Relaxed structures: BaHgS2

In BaHgS2, every Hg atom was replaced by Zn or Cd. Each began in the structure of BaHgS2, and the atoms and the lattice relaxed within its symmetry.

BaHgS2 (R-3m), relaxed in HSE06 (VASP):
{"group": "R-3m", "cell": {"a": 4.901, "c": 22.587}, "sites": [["Ba", "3a", 0, 0, 0], ["Hg", "3b", 0, 0, 0.5], ["S", "6c", 0, 0, 0.3978]]}

BaHgS2 (R-3m), relaxed in r2SCAN (VASP):
{"group": "R-3m", "cell": {"a": 4.885, "c": 22.668}, "sites": [["Ba", "3a", 0, 0, 0], ["Hg", "3b", 0, 0, 0.5], ["S", "6c", 0, 0, 0.398]]}

BaHgS2 (R-3m), relaxed in rMS-RPBEl (VASP):
{"group": "R-3m", "cell": {"a": 5.008, "c": 22.659}, "sites": [["Ba", "3a", 0, 0, 0], ["Hg", "3b", 0, 0, 0.5], ["S", "6c", 0, 0, 0.3976]]}

BaZnS2 (R-3m), relaxed in PBEsol (VASP):
{"group": "R-3m", "cell": {"a": 4.828, "c": 21.228}, "sites": [["Ba", "3a", 0, 0, 0], ["S", "6c", 0, 0, 0.4008], ["Zn", "3b", 0, 0, 0.5]]}

BaZnS2 (R-3m), relaxed in r2SCAN (VASP):
{"group": "R-3m", "cell": {"a": 4.869, "c": 21.563}, "sites": [["Ba", "3a", 0, 0, 0], ["S", "6c", 0, 0, 0.4022], ["Zn", "3b", 0, 0, 0.5]]}

BaZnS2 (R-3m), relaxed in rMS-RPBEl (VASP):
{"group": "R-3m", "cell": {"a": 4.973, "c": 21.64}, "sites": [["Ba", "3a", 0, 0, 0], ["S", "6c", 0, 0, 0.402], ["Zn", "3b", 0, 0, 0.5]]}

BaCdS2 (R-3m), relaxed in PBEsol (VASP) (doubtful: two programs disagree under PBEsol):
{"group": "R-3m", "cell": {"a": 4.81, "c": 22.501}, "sites": [["Ba", "3a", 0, 0, 0], ["Cd", "3b", 0, 0, 0.5], ["S", "6c", 0, 0, 0.3977]]}

BaCdS2 (R-3m), relaxed in r2SCAN (VASP) (doubtful: two programs disagree under PBEsol):
{"group": "R-3m", "cell": {"a": 4.844, "c": 22.923}, "sites": [["Ba", "3a", 0, 0, 0], ["Cd", "3b", 0, 0, 0.5], ["S", "6c", 0, 0, 0.3991]]}

BaCdS2 (R-3m), relaxed in rMS-RPBEl (VASP):
{"group": "R-3m", "cell": {"a": 4.961, "c": 22.967}, "sites": [["Ba", "3a", 0, 0, 0], ["Cd", "3b", 0, 0, 0.5], ["S", "6c", 0, 0, 0.3987]]}
